Relaxed structures: Cd2Zn3Te5

In Cd2Zn3Te5, every Zn atom was replaced by Be, Mg or Hg. Each began in the structure of Cd2Zn3Te5, and the atoms and the lattice relaxed within its symmetry.

Cd2Zn3Te5 (I-4m2), relaxed in r2SCAN (VASP):
{"group": "I-4m2", "cell": {"a": 4.434, "c": 31.66}, "sites": [["Cd", "4e", 0, 0, 0.1016], ["Te", "2d", 0, 0.5, 0.75], ["Te", "4f", 0, 0.5, 0.1565], ["Te", "4f", 0, 0.5, 0.5466], ["Zn", "2b", 0, 0, 0.5], ["Zn", "4e", 0, 0, 0.2969]]}

Cd2Zn3Te5 (I-4m2), relaxed in revTPSS (VASP):
{"group": "I-4m2", "cell": {"a": 4.411, "c": 31.518}, "sites": [["Cd", "4e", 0, 0, 0.1016], ["Te", "2d", 0, 0.5, 0.75], ["Te", "4f", 0, 0.5, 0.1566], ["Te", "4f", 0, 0.5, 0.5466], ["Zn", "2b", 0, 0, 0.5], ["Zn", "4e", 0, 0, 0.2968]]}

Cd2Zn3Te5 (I-4m2), relaxed in WC (SIESTA):
{"group": "I-4m2", "cell": {"a": 4.445, "c": 31.607}, "sites": [["Cd", "4e", 0, 0, 0.1014], ["Te", "2d", 0, 0.5, 0.75], ["Te", "4f", 0, 0.5, 0.1557], ["Te", "4f", 0, 0.5, 0.547], ["Zn", "2b", 0, 0, 0.5], ["Zn", "4e", 0, 0, 0.2973]]}

Cd2Be3Te5 (I-4m2), relaxed in PBEsol (VASP):
{"group": "I-4m2", "cell": {"a": 4.164, "c": 30.602}, "sites": [["Be", "2b", 0, 0, 0.5], ["Be", "4e", 0, 0, 0.2942], ["Cd", "4e", 0, 0, 0.103], ["Te", "2d", 0, 0.5, 0.75], ["Te", "4f", 0, 0.5, 0.1629], ["Te", "4f", 0, 0.5, 0.5431]]}

Cd2Mg3Te5 (I-4m2), relaxed in r2SCAN (VASP):
{"group": "I-4m2", "cell": {"a": 4.604, "c": 32.382}, "sites": [["Cd", "4e", 0, 0, 0.1003], ["Mg", "2b", 0, 0, 0.5], ["Mg", "4e", 0, 0, 0.2993], ["Te", "2d", 0, 0.5, 0.75], ["Te", "4f", 0, 0.5, 0.1517], ["Te", "4f", 0, 0.5, 0.5489]]}

Cd2Mg3Te5 (I-4m2), relaxed in PBEsol (VASP):
{"group": "I-4m2", "cell": {"a": 4.578, "c": 32.169}, "sites": [["Cd", "4e", 0, 0, 0.1002], ["Mg", "2b", 0, 0, 0.5], ["Mg", "4e", 0, 0, 0.2996], ["Te", "2d", 0, 0.5, 0.75], ["Te", "4f", 0, 0.5, 0.151], ["Te", "4f", 0, 0.5, 0.5493]]}

Cd2Hg3Te5 (I-4m2), relaxed in revTPSS (VASP):
{"group": "I-4m2", "cell": {"a": 4.654, "c": 32.75}, "sites": [["Cd", "4e", 0, 0, 0.4001], ["Hg", "2a", 0, 0, 0], ["Hg", "4e", 0, 0, 0.1999], ["Te", "2c", 0, 0.5, 0.25], ["Te", "4f", 0, 0.5, 0.0502], ["Te", "4f", 0, 0.5, 0.6497]]}

Cd2Hg3Te5 (I-4m2), relaxed in WC (SIESTA):
{"group": "I-4m2", "cell": {"a": 4.648, "c": 32.657}, "sites": [["Cd", "4e", 0, 0, 0.4002], ["Hg", "2a", 0, 0, 0], ["Hg", "4e", 0, 0, 0.1995], ["Te", "2c", 0, 0.5, 0.25], ["Te", "4f", 0, 0.5, 0.0502], ["Te", "4f", 0, 0.5, 0.6494]]}
